Relaxed structures: BaPbSn2O6

In BaPbSn2O6, every Sn atom was replaced by Ti, Ge, Zr or Hf. Each began in the structure of BaPbSn2O6, and the atoms and the lattice relaxed within its symmetry.

BaPbTi2O6 (P4/mmm), unstable to distortion according to a learned potential, relaxed in PBE (VASP):
{"group": "P4/mmm", "cell": {"a": 4.004, "c": 7.992}, "sites": [["Ba", "1b", 0, 0, 0.5], ["O", "1c", 0.5, 0.5, 0], ["O", "1d", 0.5, 0.5, 0.5], ["O", "4i", 0, 0.5, 0.2458], ["Pb", "1a", 0, 0, 0], ["Ti", "2h", 0.5, 0.5, 0.246]]}

BaPbGe2O6 (P4/mmm), relaxed in PBE (VASP):
{"group": "P4/mmm", "cell": {"a": 3.943, "c": 7.865}, "sites": [["Ba", "1b", 0, 0, 0.5], ["Ge", "2h", 0.5, 0.5, 0.2456], ["O", "1c", 0.5, 0.5, 0], ["O", "1d", 0.5, 0.5, 0.5], ["O", "4i", 0, 0.5, 0.2452], ["Pb", "1a", 0, 0, 0]]}

BaPbHf2O6 (P4/mmm), unstable to distortion according to a learned potential, relaxed in PBE (VASP):
{"group": "P4/mmm", "cell": {"a": 4.178, "c": 8.35}, "sites": [["Ba", "1b", 0, 0, 0.5], ["Hf", "2h", 0.5, 0.5, 0.2472], ["O", "1c", 0.5, 0.5, 0], ["O", "1d", 0.5, 0.5, 0.5], ["O", "4i", 0, 0.5, 0.2482], ["Pb", "1a", 0, 0, 0]]}

BaPbGe2O6 (P4/mmm), held on the lattice of BaPbSn2O6, relaxed in PBE (VASP):
{"group": "P4/mmm", "cell": {"a": 4.159, "c": 8.308}, "sites": [["Ba", "1b", 0, 0, 0.5], ["Ge", "2h", 0.5, 0.5, 0.2421], ["O", "1c", 0.5, 0.5, 0], ["O", "1d", 0.5, 0.5, 0.5], ["O", "4i", 0, 0.5, 0.2432], ["Pb", "1a", 0, 0, 0]]}
